Relaxed structures: Pd3Au2Al

Biaxial strain was applied to Pd3Au2Al in the (001) plane. Positive strain is tensile. Indices refer to the conventional cell of the ordered crystal (Cmmm). On the tetragonal axes of the simpler crystal in which Al and Au aren't told apart, (001) is of the type {001}. The atoms and the rest of the lattice relaxed, so that the only stress is the imposed one.

Pd3Au2Al (Cmmm), relaxed in PBEsol (Quantum ESPRESSO):
{"group": "Cmmm", "cell": {"a": 4.128, "b": 12.375, "c": 7.136}, "sites": [["Al", "4j", 0, 0.1581, 0.5], ["Au", "2b", 0, 0.5, 0], ["Au", "2c", 0, 0.5, 0.5], ["Au", "4i", 0, 0.1677, 0], ["Pd", "4k", 0, 0, 0.2573], ["Pd", "8n", 0, 0.3262, 0.2765]]}

Pd3Au2Al (Cmmm), -1% biaxial strain in the (001) plane, relaxed in r2SCAN (VASP):
{"group": "Cmmm", "cell": {"a": 4.128, "b": 12.358, "c": 7.288}, "sites": [["Al", "4j", 0, 0.1587, 0.5], ["Au", "2b", 0, 0.5, 0], ["Au", "2c", 0, 0.5, 0.5], ["Au", "4i", 0, 0.1677, 0], ["Pd", "4k", 0, 0, 0.2591], ["Pd", "8n", 0, 0.3257, 0.279]]}

Pd3Au2Al (Cmmm), -1% biaxial strain in the (001) plane, relaxed in PBEsol (Quantum ESPRESSO):
{"group": "Cmmm", "cell": {"a": 4.087, "b": 12.251, "c": 7.254}, "sites": [["Al", "4j", 0, 0.1583, 0.5], ["Au", "2b", 0, 0.5, 0], ["Au", "2c", 0, 0.5, 0.5], ["Au", "4i", 0, 0.1678, 0], ["Pd", "4k", 0, 0, 0.2572], ["Pd", "8n", 0, 0.3266, 0.2759]]}

Pd3Au2Al (Cmmm), -2% biaxial strain in the (001) plane, relaxed in r2SCAN (VASP):
{"group": "Cmmm", "cell": {"a": 4.087, "b": 12.233, "c": 7.409}, "sites": [["Al", "4j", 0, 0.1589, 0.5], ["Au", "2b", 0, 0.5, 0], ["Au", "2c", 0, 0.5, 0.5], ["Au", "4i", 0, 0.1677, 0], ["Pd", "4k", 0, 0, 0.2589], ["Pd", "8n", 0, 0.3261, 0.2784]]}

Pd3Au2Al (Cmmm), -2% biaxial strain in the (001) plane, relaxed in PBEsol (Quantum ESPRESSO):
{"group": "Cmmm", "cell": {"a": 4.046, "b": 12.127, "c": 7.375}, "sites": [["Al", "4j", 0, 0.1585, 0.5], ["Au", "2b", 0, 0.5, 0], ["Au", "2c", 0, 0.5, 0.5], ["Au", "4i", 0, 0.1678, 0], ["Pd", "4k", 0, 0, 0.2571], ["Pd", "8n", 0, 0.327, 0.2752]]}

Pd3Au2Al (Cmmm), -3% biaxial strain in the (001) plane, relaxed in r2SCAN (VASP):
{"group": "Cmmm", "cell": {"a": 4.045, "b": 12.108, "c": 7.53}, "sites": [["Al", "4j", 0, 0.1591, 0.5], ["Au", "2b", 0, 0.5, 0], ["Au", "2c", 0, 0.5, 0.5], ["Au", "4i", 0, 0.1678, 0], ["Pd", "4k", 0, 0, 0.2587], ["Pd", "8n", 0, 0.3266, 0.2776]]}

Pd3Au2Al (Cmmm), -3% biaxial strain in the (001) plane, relaxed in PBEsol (Quantum ESPRESSO):
{"group": "Cmmm", "cell": {"a": 4.005, "b": 12.003, "c": 7.494}, "sites": [["Al", "4j", 0, 0.1588, 0.5], ["Au", "2b", 0, 0.5, 0], ["Au", "2c", 0, 0.5, 0.5], ["Au", "4i", 0, 0.1678, 0], ["Pd", "4k", 0, 0, 0.257], ["Pd", "8n", 0, 0.3274, 0.2745]]}

Pd3Au2Al (Cmmm), -3% biaxial strain in the (001) plane, other dimensions held, relaxed in r2SCAN (VASP):
{"group": "Cmmm", "cell": {"a": 4.045, "b": 12.108, "c": 7.172}, "sites": [["Al", "4j", 0, 0.1593, 0.5], ["Au", "2b", 0, 0.5, 0], ["Au", "2c", 0, 0.5, 0.5], ["Au", "4i", 0, 0.1676, 0], ["Pd", "4k", 0, 0, 0.2586], ["Pd", "8n", 0, 0.3262, 0.277]]}

Pd3Au2Al (Cmmm), -3% biaxial strain in the (001) plane, other dimensions held, relaxed in PBEsol (Quantum ESPRESSO):
{"group": "Cmmm", "cell": {"a": 4.005, "b": 12.003, "c": 7.137}, "sites": [["Al", "4j", 0, 0.159, 0.5], ["Au", "2b", 0, 0.5, 0], ["Au", "2c", 0, 0.5, 0.5], ["Au", "4i", 0, 0.1676, 0], ["Pd", "4k", 0, 0, 0.2571], ["Pd", "8n", 0, 0.3269, 0.2747]]}
